Y4CoNi3Ga8 (Cm)

This crystal was derived from BaNiGa2 (Cmcm) by replacing 25% of the Ni by Co in an ordered pattern, then replacing Ba by Y.

Method
Our DFT code relaxed the cell in r2SCAN, with our DFT code's soft PAW datasets, plane waves to 500 eV, Gaussian smearing of 0.1 eV. A copy was also relaxed with the hybrid HSE06 (our DFT code), PBEsol (our DFT code) and the machine-learned potential SevenNet-l3i5.

Computing times, on virtual CPUs of a shared AMD EPYC server
Method | k-points | One run
r2SCAN (our DFT code) | 5×5×5 | 3.2 min on 1 CPU
r2SCAN (GPAW) | 5×5×5 | not given
PBEsol (our DFT code) | 5×5×5 | 3.1 min on 1 CPU
r2SCAN+rVV10 (our DFT code) | 5×5×5 | 71 s on 2 CPUs
HSEsol (our DFT code) | 5×5×5 | 2.4 min on 8 CPUs
HSE06 (our DFT code) | 5×5×5 | 2.3 min on 8 CPUs
SevenNet-l3i5 | n/a | under 1 s on 1 CPU
One run is the wall time to compute the 16-atom cell from scratch, at fixed geometry with those k-points, plus any analysis of its bands, orbitals and charges, which differs between methods.

The properties listed below are for a state with no moment on Co or Ni. HSE06 tends to make a metal's bands too wide and its moments too large, so a GGA is often nearer to measurement. The density of states is a broadened average over interpolated bands, and can be 20% or more from the value at the Fermi level itself.

Structure
Monoclinic, Cm (No. 8), with a = 8.079 Å, b = 13.317 Å, c = 5.493 Å, β = 111.7°
Co 2a (0.482, 0, 0.425)
Ni 2a (0.981, 0, 0.424), 4b (0.269, 0.2497, 0.574)
Ga 4b (0.199, 0.4026, 0.303), 4b (0.203, 0.0971, 0.303), 4b (0.049, 0.1529, 0.699), 4b (0.049, 0.3479, 0.695)
Y 2a (0.840, 0, 0.864), 2a (0.343, 0, 0.869), 4b (0.408, 0.2507, 0.134)

Properties
Formation energy (eV/atom): r2SCAN gives −0.660, HSE06 gives −0.655, PBEsol gives −0.674, SevenNet-l3i5 gives −0.640
Volume per atom (Å³): r2SCAN gives 17.16, HSE06 gives 17.22, PBEsol gives 16.73, SevenNet-l3i5 gives 17.43
Density of states within 0.4 eV of E_F (states/eV per atom): r2SCAN gives 0.48, HSE06 gives 0.40, PBEsol gives 0.54

It has no band gap in r2SCAN. It has none in HSEsol or HSE06 either.